Crystal record: Cd3ZnSe2Te2 (Cm)

The starting structure is that of CdTe (F-43m), with 1/2 of the Te replaced by Se and 1/4 of the Cd replaced by Zn in one ordered arrangement.

The geometry is from PBE (VASP, 450 eV cutoff) under symmetry constraints. Single-point runs followed with the hybrid HSE06@PBE (GPAW) and rSCAN (GPAW). Values from the machine-learned potential PET-OMat-S follow a separate relaxation.

Computing times, on virtual CPUs of a shared server
Method | k-points | One run
PBE (VASP) | 7×7×4 | not given
rSCAN (GPAW) | 7×7×4 | 6.9 min on 8 CPUs
HSE06@PBE (GPAW) | 4×4×2 | 4.2 min on 4 CPUs
PET-OMat-S | n/a | under 1 s on 1 CPU
One run is the wall time to compute the 8-atom cell from scratch, at fixed geometry with those k-points, plus any analysis of its bands, orbitals and charges, which differs between methods.

Spin-orbit coupling is left out of the properties listed below, though the crystal holds Te.

The crystal is monoclinic (Cm). Its primitive cell in POSCAR format:
Cd3ZnSe2Te2
1.0
7.3702 -2.2209 -0.0138
7.3702 2.2209 -0.0138
-1.3542 0 7.6104
Zn Se Cd Te
1 2 3 2
Direct
0.7458 0.7458 0.2599
0.3022 0.3022 0.4136
0.5744 0.5744 0.1987
0.0108 0.0108 0.0208
0.4879 0.4879 0.479
0.2553 0.2553 0.7362
0.8145 0.8145 0.9589
0.0592 0.0592 0.683

Zn has 3 Se at 2.49 to 2.59 and 1 Te at 2.70 Å.

Property | Method and value
Band gap (eV) | PBE gives 0.40, HSE06@PBE gives 1.10, rSCAN gives 0.83
Formation energy (eV/atom) | PBE gives −0.528, PET-OMat-S gives −0.533
Volume per atom (Å³) | PBE gives 31.13, PET-OMat-S gives 31.22
Bulk modulus (GPa) | PBE gives 41, PET-OMat-S gives 41
Harmonic-mean electron mass (m_e) | PBE gives 0.052
Harmonic-mean hole mass (m_e) | PBE gives 0.13

In PBE the gap is direct; the valence edge is mainly Te p and Se p.

At 0 K, PBE finds no imaginary vibration at the zone centre.